Relaxed structures: ScSi2TaO8

The amount of Al in ScSi2TaO8 was varied, by putting it in place of one Si atom (site 1 of 2) in cells of 36 and 24 atoms. In each cell the atoms and the lattice relaxed.

Al substituting for Si (site 1 of 2) in ScSi2TaO8 (I-4m2), 16.7% Al, spin-polarized, relaxed in PBE (VASP):
{"group": "I-4m2", "cell": {"a": 6.559, "c": 18.041}, "sites": [["Al", "2d", 0, 0.5, 0.75], ["O", "8i", 0, 0.191, 0.6082], ["O", "8i", 0, 0.1929, 0.2746], ["O", "8i", 0, 0.1932, 0.9432], ["O", "8i", 0, 0.3151, 0.8192], ["O", "8i", 0, 0.3182, 0.4794], ["O", "8i", 0, 0.3199, 0.1462], ["Sc", "2b", 0, 0, 0.5], ["Sc", "4e", 0, 0, 0.1633], ["Si", "2a", 0, 0, 0], ["Si", "4e", 0, 0, 0.3328], ["Si", "4f", 0, 0.5, 0.083], ["Ta", "2c", 0, 0.5, 0.25], ["Ta", "4f", 0, 0.5, 0.5841]]}

Al substituting for Si (site 1 of 2) in ScSi2TaO8 (I-4m2), 25% Al, spin-polarized, relaxed in PBE (VASP):
{"group": "P-4m2", "cell": {"a": 6.568, "c": 6.036}, "sites": [["Al", "1c", 0.5, 0.5, 0.5], ["O", "4j", 0, 0.1801, 0.1878], ["O", "4j", 0, 0.3062, 0.569], ["O", "4k", 0.1908, 0.5, 0.9151], ["O", "4k", 0.3144, 0.5, 0.2917], ["Sc", "2g", 0, 0.5, 0.2352], ["Si", "1a", 0, 0, 0], ["Si", "2g", 0, 0.5, 0.7404], ["Ta", "1b", 0.5, 0.5, 0], ["Ta", "1d", 0, 0, 0.5]]}
